InGa2Al3As2P4 (Cm)

This crystal was modelled from InGa2Al3As6 (Cm; itself made from GaAs by substitution) by replacing 66.7% of the As by P in an ordered pattern.

How was it computed?
The geometry is from PBEsol (our DFT code, 420 eV cutoff) under symmetry constraints. Single-point runs followed with the hybrid PBE0@PBE (GPAW). Values from the machine-learned potential PET-OMat-S follow a separate relaxation.

Computing times, on virtual CPUs of a shared Intel Xeon (Granite Rapids) server
Method | k-points | One run
PBEsol (our DFT code) | 6×6×3 | 2.3 min on 1 CPU
r2SCAN (our DFT code) | 6×6×3 | 97 s on 1 CPU
PBE0@PBE (GPAW) | 3×3×2 | not given
PET-OMat-S | n/a | under 1 s on 1 CPU
One run is the wall time to compute the 12-atom cell from scratch, at fixed geometry with those k-points, plus any analysis of its bands, orbitals and charges, which differs between methods.

The formation energy's elemental references include orthorhombic P.

Where are the atoms?
The crystal is monoclinic (Cm). Its primitive cell in extended XYZ format, in Å:
12
Lattice="0 -3.9503 0 -7.344 1.9752 -0.0115 2.5675 0 -9.0576" pbc="T T T"
Al -2.652 -1.975 -4.973
Al 0.715 0 -5.538
Al -1.071 0 -2.011
Ga -4.946 0 -2.538
Ga -4.254 0 -8.137
As -6.229 -1.975 -3.154
As -4.442 -1.975 -6.693
P -2.83 0 -3.628
P -0.512 -1.975 -6.031
P -4.756 0 -0.204
P -1.188 -1.975 -0.693
In -0.841 -1.975 -8.538

What does the calculation predict?
Property | Method and value
Band gap (eV) | PBEsol gives 1.20, PBE0@PBE gives 2.71
Formation energy (eV/atom) | PBEsol gives −0.405, PET-OMat-S gives −0.441
Volume per atom (Å³) | PBEsol gives 21.91, PET-OMat-S gives 22.63
Bulk modulus (GPa) | PBEsol gives 77, PET-OMat-S gives 70
Harmonic-mean electron mass (m_e) | PBEsol gives 0.193
Harmonic-mean hole mass (m_e) | PBEsol gives 0.27

In PBEsol the gap is direct; the valence edge is mainly P p and As p. r2SCAN in our DFT code disagrees on the formation energy, giving −0.562 eV/atom.

What is known of its stability?
At 0 K, PBEsol finds no imaginary vibration at the zone centre.